Relaxed structures: BeZnTe2

One point defect at a time was put into BeZnTe2: Te-on-Zn antisite; Zn-on-Te antisite (next to 1 Be and 3 Zn); Te interstitial. The perfect cell has 36 atoms. Its lattice was held, and the atoms relaxed.

BeZnTe2 (P3m1), relaxed in r2SCAN+D4:
{"group": "P3m1", "cell": {"a": 4.13, "c": 6.84}, "sites": [["Be", "1b", "1/3", "2/3", 0.4951], ["Te", "1a", 0, 0, 0.3831], ["Te", "1b", "1/3", "2/3", 0.8525], ["Zn", "1a", 0, 0, 0]]}

A neutral Te-on-Zn antisite in BeZnTe2 (P3m1), 36-atom cell, relaxed in HSE06:
36
Lattice="0 7.1863 6.8732 6.2235 -3.5932 6.8732 6.2235 3.5932 -6.8732" pbc="T T T"
Te 6.222 3.655 -4.258
Be 4.14 2.431 -3.627
Be 8.299 2.443 -3.499
Be 6.188 6.011 -3.37
Te 4.407 2.293 -1.214
Te 8.3 2.442 -1.049
Te 6.183 6.043 -0.956
Zn 6.256 3.67 0.026
Zn 10.343 3.671 0.028
Te 2.075 2.717 0.34
Te 4.152 0.062 2.616
Te 8.299 0.062 2.578
Te 6.2 3.639 2.634
Te 10.397 3.639 2.635
Te 4.131 7.216 2.588
Te 8.298 7.235 2.633
Te 2.074 3.665 3.054
Be 6.235 -1.161 3.247
Be 8.298 2.511 3.377
Be 6.215 6.033 3.379
Be 10.381 6.034 3.379
Be 4.185 2.417 3.503
Be 2.075 6.116 3.451
Te 5.969 -1.298 5.661
Te 8.298 2.263 5.721
Te 6.257 5.947 5.812
Te 10.34 5.947 5.813
Te 4.189 2.451 5.917
Te 2.075 6.073 5.883
Zn 6.387 3.544 6.813
Zn 10.209 3.543 6.813
Zn 8.298 7.208 6.812
Zn 2.074 3.649 6.861
Zn 4.221 7.15 6.857
Zn 12.376 7.151 6.857
Te 6.242 3.623 9.463

A neutral Te-on-Zn antisite in BeZnTe2 (P3m1), 36-atom cell, relaxed in PBEsol:
36
Lattice="0 7.1224 6.8061 6.1682 -3.5612 6.8061 6.1682 3.5612 -6.8061" pbc="T T T"
Te 6.167 3.63 -4.226
Be 4.104 2.414 -3.597
Be 8.225 2.43 -3.475
Be 6.131 5.96 -3.346
Te 4.407 2.276 -1.205
Te 8.224 2.427 -1.035
Te 6.126 6.005 -0.938
Zn 6.21 3.654 0.035
Zn 10.239 3.653 0.035
Te 2.054 2.629 0.361
Te 8.225 0.068 2.545
Te 4.113 0.069 2.58
Te 6.153 3.607 2.613
Te 10.297 3.607 2.613
Te 4.097 7.156 2.554
Te 8.225 7.176 2.602
Te 2.057 3.646 3.035
Be 6.176 -1.147 3.207
Be 6.163 5.984 3.342
Be 10.287 5.984 3.342
Be 8.225 2.472 3.351
Be 2.057 6.079 3.405
Be 4.151 2.399 3.46
Te 5.871 -1.287 5.598
Te 8.225 2.161 5.694
Te 6.21 5.881 5.767
Te 10.241 5.881 5.767
Te 2.057 6.027 5.828
Te 4.156 2.443 5.868
Zn 6.352 3.498 6.746
Zn 10.098 3.499 6.746
Zn 8.225 7.152 6.743
Zn 2.057 3.627 6.795
Zn 4.19 7.095 6.784
Zn 12.26 7.095 6.785
Te 6.184 3.594 9.359

A neutral Te-on-Zn antisite in BeZnTe2 (P3m1), 36-atom cell, relaxed in r2SCAN:
36
Lattice="0 7.186 6.8689 6.2233 -3.593 6.8689 6.2233 3.593 -6.8689" pbc="T T T"
Te 6.221 3.656 -4.271
Be 4.143 2.43 -3.626
Be 8.298 2.444 -3.498
Be 6.185 6.008 -3.365
Te 4.427 2.291 -1.209
Te 8.299 2.44 -1.036
Te 6.185 6.043 -0.942
Zn 6.26 3.669 0.023
Zn 10.338 3.669 0.024
Te 2.076 2.717 0.347
Te 4.153 0.062 2.599
Te 8.298 0.06 2.567
Te 6.2 3.636 2.62
Te 10.396 3.636 2.62
Te 4.131 7.214 2.574
Te 8.298 7.234 2.621
Te 2.075 3.669 3.054
Be 6.231 -1.163 3.245
Be 8.298 2.51 3.379
Be 6.215 6.03 3.378
Be 10.381 6.03 3.378
Be 2.075 6.121 3.45
Be 4.188 2.415 3.504
Te 5.948 -1.303 5.662
Te 8.297 2.278 5.731
Te 6.257 5.946 5.822
Te 10.338 5.945 5.822
Te 4.188 2.449 5.928
Te 2.075 6.071 5.893
Zn 6.381 3.548 6.808
Zn 10.214 3.546 6.808
Zn 4.222 7.155 6.846
Zn 8.298 7.206 6.809
Zn 12.373 7.152 6.845
Zn 2.075 3.648 6.858
Te 6.242 3.621 9.444

A neutral Te-on-Zn antisite in BeZnTe2 (P3m1), 36-atom cell, relaxed in r2SCAN+D4:
36
Lattice="0 7.1539 6.8402 6.1955 -3.577 6.8402 6.1955 3.577 -6.8402" pbc="T T T"
Te 6.193 3.642 -4.251
Be 4.122 2.422 -3.613
Be 8.261 2.436 -3.486
Be 6.158 5.983 -3.351
Te 4.406 2.283 -1.207
Te 8.261 2.432 -1.035
Te 6.157 6.018 -0.936
Zn 6.23 3.653 0.026
Zn 10.292 3.653 0.026
Te 2.064 2.696 0.354
Te 4.134 0.065 2.588
Te 8.261 0.062 2.554
Te 6.173 3.621 2.611
Te 10.35 3.62 2.611
Te 4.113 7.183 2.564
Te 8.261 7.203 2.612
Te 2.067 3.658 3.047
Be 6.204 -1.155 3.226
Be 8.262 2.495 3.361
Be 6.188 6.005 3.362
Be 10.335 6.004 3.362
Be 2.066 6.098 3.435
Be 4.17 2.406 3.49
Te 5.919 -1.295 5.632
Te 8.261 2.246 5.706
Te 6.231 5.914 5.796
Te 10.29 5.914 5.796
Te 4.171 2.441 5.904
Te 2.066 6.048 5.869
Zn 6.36 3.525 6.782
Zn 10.162 3.524 6.782
Zn 2.066 3.635 6.832
Zn 4.207 7.123 6.818
Zn 12.314 7.122 6.818
Zn 8.261 7.177 6.778
Te 6.214 3.606 9.404

A neutral Zn-on-Te antisite (next to 1 Be and 3 Zn) in BeZnTe2 (P3m1), 36-atom cell, relaxed in HSE06:
{"group": "R3m", "cell": {"a": 12.447, "c": 20.62}, "sites": [["Be", "3a", 0, 0, 0.0405], ["Be", "3a", 0, 0, 0.3952], ["Be", "3a", 0, 0, 0.7192], ["Be", "18c", 0.0012, 0.3293, 0.0546], ["Te", "3a", 0, 0, 0.5119], ["Te", "3a", 0, 0, 0.8373], ["Te", "9b", 0.1086, 0.5543, 0.351], ["Te", "9b", 0.1096, 0.5548, 0.6783], ["Te", "9b", 0.1104, 0.2209, 0.3574], ["Te", "18c", 0.005, 0.3233, 0.1734], ["Zn", "3a", 0, 0, 0.1452], ["Zn", "9b", 0.0935, 0.187, 0.2315], ["Zn", "9b", 0.1061, 0.5531, 0.2226], ["Zn", "9b", 0.108, 0.554, 0.5507]]}

A neutral Zn-on-Te antisite (next to 1 Be and 3 Zn) in BeZnTe2 (P3m1), 36-atom cell, relaxed in PBEsol:
{"group": "R3m", "cell": {"a": 12.336, "c": 20.418}, "sites": [["Be", "3a", 0, 0, 0.062], ["Be", "3a", 0, 0, 0.3853], ["Be", "3a", 0, 0, 0.7067], ["Be", "18c", 0.0011, 0.3298, 0.7213], ["Te", "3a", 0, 0, 0.1794], ["Te", "3a", 0, 0, 0.5043], ["Te", "9b", 0.1086, 0.5543, 0.0175], ["Te", "9b", 0.1099, 0.555, 0.3451], ["Te", "9b", 0.1103, 0.2206, 0.0235], ["Te", "18c", 0.006, 0.3228, 0.8408], ["Zn", "3a", 0, 0, 0.8122], ["Zn", "9b", 0.0896, 0.1791, 0.8972], ["Zn", "9b", 0.1057, 0.5529, 0.8894], ["Zn", "9b", 0.1078, 0.5539, 0.2171]]}

A neutral Zn-on-Te antisite (next to 1 Be and 3 Zn) in BeZnTe2 (P3m1), 36-atom cell, relaxed in r2SCAN:
{"group": "R3m", "cell": {"a": 12.447, "c": 20.607}, "sites": [["Be", "3a", 0, 0, 0.0436], ["Be", "3a", 0, 0, 0.3946], ["Be", "3a", 0, 0, 0.7192], ["Be", "18c", 0.0012, 0.3297, 0.0545], ["Te", "3a", 0, 0, 0.5119], ["Te", "3a", 0, 0, 0.838], ["Te", "9b", 0.1088, 0.5544, 0.3503], ["Te", "9b", 0.1102, 0.5551, 0.6785], ["Te", "9b", 0.1104, 0.2208, 0.356], ["Te", "18c", 0.0044, 0.3238, 0.174], ["Zn", "3a", 0, 0, 0.1484], ["Zn", "9b", 0.0934, 0.1867, 0.23], ["Zn", "9b", 0.1068, 0.5534, 0.2225], ["Zn", "9b", 0.1085, 0.5542, 0.5512]]}

A neutral Zn-on-Te antisite (next to 1 Be and 3 Zn) in BeZnTe2 (P3m1), 36-atom cell, relaxed in r2SCAN+D4:
{"group": "R3m", "cell": {"a": 12.391, "c": 20.521}, "sites": [["Be", "3a", 0, 0, 0.0429], ["Be", "3a", 0, 0, 0.3948], ["Be", "3a", 0, 0, 0.719], ["Be", "18c", 0.0012, 0.3297, 0.0545], ["Te", "3a", 0, 0, 0.5121], ["Te", "3a", 0, 0, 0.8378], ["Te", "9b", 0.1088, 0.5544, 0.3504], ["Te", "9b", 0.1101, 0.5551, 0.6785], ["Te", "9b", 0.1104, 0.2208, 0.3561], ["Te", "18c", 0.0048, 0.3234, 0.1741], ["Zn", "3a", 0, 0, 0.1477], ["Zn", "9b", 0.0923, 0.1845, 0.2302], ["Zn", "9b", 0.1063, 0.5532, 0.2226], ["Zn", "9b", 0.1084, 0.5542, 0.5511]]}

A neutral Te interstitial in BeZnTe2 (P3m1), 36-atom cell, relaxed in HSE06:
37
Lattice="0 7.1863 6.8732 6.2235 -3.5932 6.8732 6.2235 3.5932 -6.8732" pbc="T T T"
Te 6.229 3.55 -4.245
Be 4.131 2.416 -3.464
Be 8.322 2.417 -3.458
Be 6.222 5.898 -3.422
Te 4.13 2.517 -1.032
Te 8.342 2.484 -1.024
Te 6.254 6.035 -0.995
Zn 8.309 0.089 -0.002
Zn 4.176 0.153 0.044
Zn 6.241 3.63 0.013
Te 8.314 0.067 2.645
Te 4.101 7.209 2.626
Te 4.089 0.281 2.704
Te 2.182 3.449 2.721
Te 10.262 3.373 2.691
Te 6.242 3.667 2.659
Te 8.337 7.159 2.661
Be 6.223 6.12 3.282
Be 8.234 2.356 3.446
Be 6.215 -0.797 3.479
Be 4.232 2.513 3.505
Be 10.319 5.672 3.505
Be 2.272 5.803 3.551
Te 6.225 6.288 5.665
Te 6.244 -1.157 5.875
Te 4.212 2.445 5.906
Te 8.277 2.442 5.883
Te 2.168 6.01 5.945
Te 10.362 6.009 5.887
Zn 6.262 3.896 6.563
Zn 0.03 7.188 6.828
Zn 4.195 0.042 6.937
Zn 2.128 3.608 6.925
Zn 10.371 3.612 6.873
Zn 8.278 0.061 6.959
Te 5.429 4.725 8.933
Te 6.351 2.281 9.416

A neutral Te interstitial in BeZnTe2 (P3m1), 36-atom cell, relaxed in PBEsol:
37
Lattice="0 7.1224 6.8061 6.1682 -3.5612 6.8061 6.1682 3.5612 -6.8061" pbc="T T T"
Te 6.17 3.523 -4.213
Be 4.097 2.392 -3.44
Be 8.239 2.392 -3.433
Be 6.163 5.858 -3.402
Te 4.098 2.487 -1.017
Te 8.265 2.458 -1.008
Te 6.197 5.981 -0.984
Zn 8.245 0.077 -0.015
Zn 6.184 3.598 0.012
Zn 4.148 0.147 0.06
Zn 2.058 3.628 0.093
Te 8.241 0.048 2.602
Te 6.189 3.633 2.627
Te 8.228 7.094 2.631
Te 4.069 7.153 2.58
Te 4.042 0.284 2.685
Te 2.175 3.405 2.696
Te 10.163 3.354 2.661
Be 6.145 6.051 3.252
Be 8.152 2.326 3.407
Be 10.243 5.677 3.416
Be 6.163 -0.797 3.462
Be 4.217 2.499 3.496
Be 2.272 5.763 3.51
Te 6.167 6.208 5.633
Te 6.198 -1.133 5.846
Te 8.209 2.422 5.831
Te 10.291 5.976 5.8
Te 4.169 2.42 5.879
Te 2.152 5.965 5.893
Zn 6.205 3.839 6.561
Zn 10.285 3.602 6.785
Zn 0.036 7.135 6.766
Zn 4.15 0.032 6.878
Zn 2.094 3.584 6.856
Te 5.297 4.675 8.891
Te 6.342 2.22 9.25

A neutral Te interstitial in BeZnTe2 (P3m1), 36-atom cell, relaxed in r2SCAN:
37
Lattice="0 7.186 6.8689 6.2233 -3.593 6.8689 6.2233 3.593 -6.8689" pbc="T T T"
Te 6.228 3.545 -4.256
Be 4.129 2.416 -3.464
Be 8.319 2.415 -3.458
Be 6.22 5.89 -3.422
Te 4.132 2.522 -1.022
Te 8.34 2.487 -1.013
Te 6.252 6.04 -0.985
Zn 8.306 0.093 -0.005
Zn 4.18 0.161 0.042
Zn 6.242 3.637 0.009
Te 8.312 0.066 2.632
Te 6.24 3.669 2.642
Te 4.094 7.21 2.61
Te 8.333 7.156 2.647
Te 4.09 0.281 2.691
Te 2.186 3.44 2.706
Te 10.257 3.367 2.674
Be 6.218 6.124 3.275
Be 8.229 2.356 3.444
Be 6.22 -0.802 3.482
Be 4.236 2.511 3.504
Be 10.318 5.665 3.509
Be 2.278 5.802 3.559
Te 6.225 6.292 5.667
Te 6.246 -1.158 5.888
Te 4.214 2.446 5.914
Te 8.271 2.447 5.893
Te 10.359 6.013 5.898
Te 2.172 6.012 5.961
Zn 6.261 3.903 6.563
Zn 0.031 7.186 6.821
Zn 4.192 0.042 6.927
Zn 2.128 3.606 6.917
Zn 10.367 3.614 6.864
Zn 8.283 0.063 6.951
Te 5.44 4.72 8.924
Te 6.357 2.27 9.424

A neutral Te interstitial in BeZnTe2 (P3m1), 36-atom cell, relaxed in r2SCAN+D4:
37
Lattice="0 7.1539 6.8402 6.1955 -3.577 6.8402 6.1955 3.577 -6.8402" pbc="T T T"
Te 6.2 3.527 -4.239
Be 4.11 2.404 -3.451
Be 8.283 2.402 -3.446
Be 6.193 5.864 -3.41
Te 4.113 2.512 -1.019
Te 8.305 2.477 -1.011
Te 6.225 6.013 -0.983
Zn 8.27 0.092 -0.004
Zn 4.161 0.162 0.048
Zn 6.214 3.619 0.01
Zn 2.052 3.641 0.088
Te 8.275 0.06 2.62
Te 6.213 3.653 2.632
Te 8.292 7.122 2.636
Te 4.074 7.179 2.596
Te 4.071 0.283 2.684
Te 10.209 3.348 2.665
Te 2.178 3.422 2.699
Be 6.186 6.095 3.259
Be 8.188 2.341 3.43
Be 6.191 -0.799 3.473
Be 4.222 2.503 3.495
Be 10.269 5.644 3.484
Be 2.269 5.777 3.541
Te 6.195 6.268 5.642
Te 6.22 -1.154 5.866
Te 4.198 2.436 5.894
Te 8.235 2.435 5.867
Te 2.164 5.987 5.934
Te 10.314 5.989 5.865
Zn 6.237 3.889 6.542
Zn 10.322 3.601 6.832
Zn 0.031 7.153 6.795
Zn 4.175 0.041 6.903
Zn 2.117 3.591 6.888
Te 5.404 4.7 8.892
Te 6.333 2.254 9.371
